Relaxed structures: SnSiO4

The amount of F in SnSiO4 was varied, by putting it in place of one O atom (site 1 of 4) in cells of 24 and 12 atoms. In each cell the atoms and the lattice relaxed.

F substituting for O (site 1 of 4) in SnSiO4 (P21), 6.25% F, relaxed in PBEsol (VASP):
24
Lattice="-0.0068 -5.393 -4.1078 0.0195 5.4208 -4.1433 8.1882 0.0438 -4.1397" pbc="T T T"
Si 7.297 2.368 -9.654
Sn 5.37 -0.221 -9.265
O 3.312 0.114 -9.279
O 7.075 0.806 -9.336
O 5.858 -2.141 -9.177
O 2.333 2.25 -7.342
O 4.902 -0.026 -7.212
Sn 2.853 0.341 -7.224
O 7.759 -2.833 -7.069
O 1.169 -0.719 -7.115
O 7.551 2.602 -7.1
Si 0.921 -2.289 -6.905
Si 7.109 2.353 -5.523
O 5.97 -2.172 -5.198
O 3.315 0.178 -5.153
O 6.988 0.802 -5.151
O 0.516 -2.484 -5.124
Sn 5.343 -0.301 -5.148
F 0.577 2.858 -4.911
Si 0.992 -2.305 -3.499
O 1.2 -0.747 -3.172
O 4.892 -0.108 -3.089
Sn 2.858 0.327 -3.08
O 2.248 2.207 -2.963

F substituting for O (site 1 of 4) in SnSiO4 (P21), 12.5% F, relaxed in PBEsol (VASP):
12
Lattice="-0.019 -0.0317 4.225 -0.126 -5.4979 0.0408 8.4523 0.1939 -0.0371" pbc="T T T"
Si 0.936 -2.403 0.868
O 1.208 -0.848 1.03
O 4.931 -5.363 1.099
Sn 2.826 -5.282 1.094
O 2.155 -3.383 1.114
O 7.888 -2.68 1.273
Si 7.281 -2.959 2.75
O 7.122 -4.486 3.141
O 6.171 -1.942 3.228
O 3.372 0.04 3.162
Sn 5.486 -0.047 3.18
F 0.468 -2.66 3.435
